Crystal record: Cu6InAl (P-6m2)

This crystal was built from Cu6ZnAl (P-6m2) by replacing Zn by In.

How was it computed?
Structure relaxed by r2SCAN in our DFT code. Relaxed separately: PBEsol (our DFT code) and the machine-learned potential PET-OMAD-S.

Computing times, on virtual CPUs of a shared AMD EPYC server
Method | k-points | One run
r2SCAN (our DFT code) | 9×9×9 | 82 s on 1 CPU
PBEsol (our DFT code) | 9×9×9 | 54 s on 1 CPU
rMS-RPBEl (VASP) | 9×9×9 | not given
r2SCAN+D4 (our DFT code) | 9×9×9 | 1.9 min on 1 CPU
HSE06 (our DFT code) | 7×7×7 | 73 s on 6 CPUs
HISS (our DFT code) | 7×7×7 | 61 s on 6 CPUs
PET-OMAD-S | n/a | under 1 s on 1 CPU
One run is the wall time to compute the 8-atom cell from scratch, at fixed geometry with those k-points, plus any analysis of its bands, orbitals and charges, which differs between methods.

The resistivity is only the part that phonons cause in a perfect, ordered crystal, by the Boltzmann equation with harmonic phonons and no thermal expansion. In tests, half of 74 compounds measured 1.1 to 2 times r2SCAN's value, or 1.2 to 2.1 times PBEsol's, in part from their defects. A quarter measured more, carbides often several times as much, and a few about a third less than was computed. The mean over directions is the inverse of the mean conductivity, and is near a polycrystal's value.

Where are the atoms?
The crystal is hexagonal (P-6m2). Its primitive cell in POSCAR format:
Cu6InAl
1.0
5.3102 0 0
-2.6551 4.5987 0
0 0 4.2487
Al Cu In
1 6 1
Direct
0.3333 0.6667 0.5
0.5005 0.4995 0
0.9989 0.4995 0
0.5005 0.0011 0
0.8241 0.1759 0.5
0.3517 0.1759 0.5
0.8241 0.6483 0.5
0 0 0

What is known of its stability?
At 0 K, r2SCAN finds no imaginary vibration in a supercell of 96 atoms.

What does the calculation predict?
Property | Method and value
Formation energy (eV/atom) | r2SCAN gives −0.082, PBEsol gives −0.083, PET-OMAD-S gives −0.087
Volume per atom (Å³) | r2SCAN gives 12.97, PBEsol gives 12.82, PET-OMAD-S gives 12.84
Resistivity from phonons at 300 K (mean over directions), in μΩ cm | r2SCAN gives 5.00, PBEsol gives 4.89
Bulk modulus (GPa) | PBEsol gives 141, PET-OMAD-S gives 124

It has no band gap in r2SCAN. It has none in HSE06 or HISS either.